Relaxed structures: InAlPSb

The amount of S in InAlPSb was varied, by putting it in place of one P atom in cells of 28 and 16 atoms. In each cell the atoms and the lattice relaxed.

S substituting for P in InAlPSb (R3m), 14.3% S, relaxed in PBE:
{"group": "R3", "cell": {"a": 11.498, "c": 20.944}, "sites": [["Al", "3a", 0, 0, 0.2223], ["Al", "9b", 0.0466, 0.2372, 0.8876], ["Al", "9b", 0.142, 0.7143, 0.2215], ["In", "3a", 0, 0, 0.7061], ["In", "9b", 0.05, 0.2488, 0.3741], ["In", "9b", 0.1434, 0.7132, 0.7072], ["P", "9b", 0.0466, 0.2361, 0.001], ["P", "9b", 0.1412, 0.7115, 0.3348], ["S", "3a", 0, 0, 0.3343], ["Sb", "3a", 0, 0, 0.8429], ["Sb", "9b", 0.0472, 0.2369, 0.5107], ["Sb", "9b", 0.1438, 0.7149, 0.8445]]}

S substituting for P in InAlPSb (R3m), 25% S, relaxed in PBE:
{"group": "R3m", "cell": {"a": 8.718, "c": 20.968}, "sites": [["Al", "3a", 0, 0, 0.4923], ["Al", "9b", 0.0011, 0.5005, 0.4931], ["In", "3a", 0, 0, 0.007], ["In", "9b", 0.1728, 0.3456, 0.3403], ["P", "9b", 0.168, 0.336, 0.7134], ["S", "3a", 0, 0, 0.3805], ["Sb", "3a", 0, 0, 0.8705], ["Sb", "9b", 0.0001, 0.5001, 0.8697]]}
